Relaxed structures: TaNbCo6

A uniaxial stress strained TaNbCo6 along [0001]. Positive strain is tensile. The atoms and the rest of the lattice relaxed, so that the only stress is the imposed one.

TaNbCo6 (P-6m2), relaxed in PBEsol (VASP):
{"group": "P-6m2", "cell": {"a": 5.098, "c": 4.093}, "sites": [["Co", "3j", 0.509, 0.0179, 0], ["Co", "3k", 0.3505, 0.1753, 0.5], ["Nb", "1a", 0, 0, 0], ["Ta", "1d", "1/3", "2/3", 0.5]]}

TaNbCo6 (P-6m2), relaxed in r2SCAN (VASP):
{"group": "P-6m2", "cell": {"a": 5.129, "c": 4.119}, "sites": [["Co", "3j", 0.5093, 0.0185, 0], ["Co", "3k", 0.3522, 0.1761, 0.5], ["Nb", "1a", 0, 0, 0], ["Ta", "1d", "1/3", "2/3", 0.5]]}

TaNbCo6 (P-6m2), -2.4% uniaxial strain along [0001], relaxed in PBEsol (VASP):
{"group": "P-6m2", "cell": {"a": 5.13, "c": 3.994}, "sites": [["Co", "3j", 0.5096, 0.0192, 0], ["Co", "3k", 0.3515, 0.1758, 0.5], ["Nb", "1a", 0, 0, 0], ["Ta", "1d", "1/3", "2/3", 0.5]]}

TaNbCo6 (P-6m2), -2.4% uniaxial strain along [0001], relaxed in r2SCAN (VASP):
{"group": "P-6m2", "cell": {"a": 5.163, "c": 4.02}, "sites": [["Co", "3j", 0.5099, 0.0197, 0], ["Co", "3k", 0.3534, 0.1767, 0.5], ["Nb", "1a", 0, 0, 0], ["Ta", "1d", "1/3", "2/3", 0.5]]}

TaNbCo6 (P-6m2), -1.2% uniaxial strain along [0001], relaxed in PBEsol (VASP):
{"group": "P-6m2", "cell": {"a": 5.113, "c": 4.044}, "sites": [["Co", "3j", 0.5093, 0.0186, 0], ["Co", "3k", 0.351, 0.1755, 0.5], ["Nb", "1a", 0, 0, 0], ["Ta", "1d", "1/3", "2/3", 0.5]]}

TaNbCo6 (P-6m2), -1.2% uniaxial strain along [0001], relaxed in r2SCAN (VASP):
{"group": "P-6m2", "cell": {"a": 5.146, "c": 4.069}, "sites": [["Co", "3j", 0.5096, 0.0191, 0], ["Co", "3k", 0.3528, 0.1764, 0.5], ["Nb", "1a", 0, 0, 0], ["Ta", "1d", "1/3", "2/3", 0.5]]}

TaNbCo6 (P-6m2), +1.2% uniaxial strain along [0001], relaxed in PBEsol (VASP):
{"group": "P-6m2", "cell": {"a": 5.083, "c": 4.142}, "sites": [["Co", "3j", 0.5087, 0.0174, 0], ["Co", "3k", 0.3501, 0.175, 0.5], ["Nb", "1a", 0, 0, 0], ["Ta", "1d", "1/3", "2/3", 0.5]]}

TaNbCo6 (P-6m2), +1.2% uniaxial strain along [0001], relaxed in r2SCAN (VASP):
{"group": "P-6m2", "cell": {"a": 5.114, "c": 4.168}, "sites": [["Co", "3j", 0.509, 0.018, 0], ["Co", "3k", 0.3517, 0.1759, 0.5], ["Nb", "1a", 0, 0, 0], ["Ta", "1d", "1/3", "2/3", 0.5]]}

TaNbCo6 (P-6m2), +2.4% uniaxial strain along [0001], relaxed in PBEsol (VASP):
{"group": "P-6m2", "cell": {"a": 5.069, "c": 4.191}, "sites": [["Co", "3j", 0.5085, 0.0169, 0], ["Co", "3k", 0.3497, 0.1748, 0.5], ["Nb", "1a", 0, 0, 0], ["Ta", "1d", "1/3", "2/3", 0.5]]}

TaNbCo6 (P-6m2), +2.4% uniaxial strain along [0001], relaxed in r2SCAN (VASP):
{"group": "P-6m2", "cell": {"a": 5.1, "c": 4.217}, "sites": [["Co", "3j", 0.5088, 0.0175, 0], ["Co", "3k", 0.3512, 0.1756, 0.5], ["Nb", "1a", 0, 0, 0], ["Ta", "1d", "1/3", "2/3", 0.5]]}

TaNbCo6 (P-6m2), +2.4% uniaxial strain along [0001], other dimensions held, relaxed in PBEsol (VASP):
{"group": "P-6m2", "cell": {"a": 5.098, "c": 4.191}, "sites": [["Co", "3j", 0.5086, 0.0173, 0], ["Co", "3k", 0.3501, 0.175, 0.5], ["Nb", "1a", 0, 0, 0], ["Ta", "1d", "1/3", "2/3", 0.5]]}

TaNbCo6 (P-6m2), +2.4% uniaxial strain along [0001], other dimensions held, relaxed in r2SCAN (VASP):
{"group": "P-6m2", "cell": {"a": 5.129, "c": 4.217}, "sites": [["Co", "3j", 0.509, 0.0179, 0], ["Co", "3k", 0.3517, 0.1758, 0.5], ["Nb", "1a", 0, 0, 0], ["Ta", "1d", "1/3", "2/3", 0.5]]}
